Trigonal Rb2NaCr3F12 from first principles

The starting structure is that of Cs2LiCr3F12 (R-3m), with Li replaced by Na, and Cs replaced by Rb.

Method
VASP relaxed the atoms and the lattice in PBE+U, with PBE PAW potentials (F, Na_pv, Cr_pv, Rb_sv), a 520 eV cutoff, Gaussian smearing of 0.05 eV, U = 3.7 eV on Cr d and 4×4×4 k-points along the computed cell's own vectors. r2SCAN was run once at that geometry, with no U, from the same starting spins. Its potential for Cr has the 3p shell in the core. The spins are collinear and spin–orbit coupling is left out, so no moment has an orbital part. An atom's moment is the part within a sphere round it, so the atoms' moments needn't add up to the cell's. In a test, such moments on V to Ni lay typically 0.2 to 0.4 μB from measured ordered moments. In a test, a search of spin orders like the one below ended with antiparallel spins for three in four known antiferromagnets, and with parallel ones for seven in eight ferromagnets.

Computing times, on virtual CPUs of a shared Intel Xeon server
Method | k-points | Work | Runs | Total CPU time
PBE+U (VASP) | 4×4×4 | 1 cell of 18 atoms, relaxed | 3 | 85 min
r2SCAN (VASP) | 4×4×4 | 1 cell of 18 atoms, fixed geometry | 1 | 70 min
A total includes any relaxation, mostly from another method's geometry, and further runs for band edges, spin states, other properties or references, whose cells and meshes can differ.

The PBE+U formation energy is against the pure elements, each relaxed by the same method but with no U on Cr. It includes the fitted corrections of Wang et al. (2021) that the Materials Project uses: −0.462 eV for each F and −1.999 eV for each Cr. In a test on known compounds, such values lay typically 0.05 eV per atom from measured enthalpies, and over 0.18 in one case of ten. It doesn't show whether the crystal is stable against other compounds.

Structure
The crystal is trigonal (R-3m). Its 18-atom cell in POSCAR format:
Rb2NaCr3F12
1.0
3.7367 2.1574 6.1236
-3.7367 2.1574 6.1236
0 -4.3148 6.1236
F Na Cr Rb
12 1 3 2
Direct
0.9132 0.3007 0.3007
0.381 0.9037 0.9037
0.3007 0.3007 0.9132
0.9037 0.9037 0.381
0.9037 0.381 0.9037
0.3007 0.9132 0.3007
0.0868 0.6993 0.6993
0.619 0.0963 0.0963
0.6993 0.6993 0.0868
0.0963 0.0963 0.619
0.0963 0.619 0.0963
0.6993 0.0868 0.6993
0 0 0
0.5 0 0
0 0 0.5
0 0.5 0
0.3694 0.3694 0.3694
0.6306 0.6306 0.6306

Spin moments in μB, in the same order of atoms:
PBE+U: 0.00 0.01 0.00 0.01 0.01 0.00 0.00 0.01 0.00 0.01 0.01 0.00 0.00 2.90 2.90 2.90 0.00 0.00
r2SCAN: 0.01 0.02 0.01 0.02 0.02 0.01 0.01 0.02 0.01 0.02 0.02 0.01 0.00 2.86 2.86 2.86 0.00 0.00

Results
Property | Method and value
Net spin moment of the 18-atom cell | PBE+U gives 9.00 μB, r2SCAN gives 9.00 μB
Formation energy | PBE+U gives −3.099 eV/atom
Volume | PBE+U gives 16.46 Å³ per atom

In PBE+U the state given has parallel spins, and a gap at the computed k-points. Its spins started with sizes of 4 μB on Cr. The crystal was first relaxed from a start with parallel spins, and one other pattern of signs was then tried at that geometry. The first state is the one given. The other had antiparallel spins that don't cancel, with a net moment of 3.00 μB for this cell, and lay within 1 meV per atom of Cr of it, above or below. So small a difference leaves the true order open. The relaxation kept the symmetry of the atoms and their starting spins. Any distortions of under 0.02 Å were then averaged out.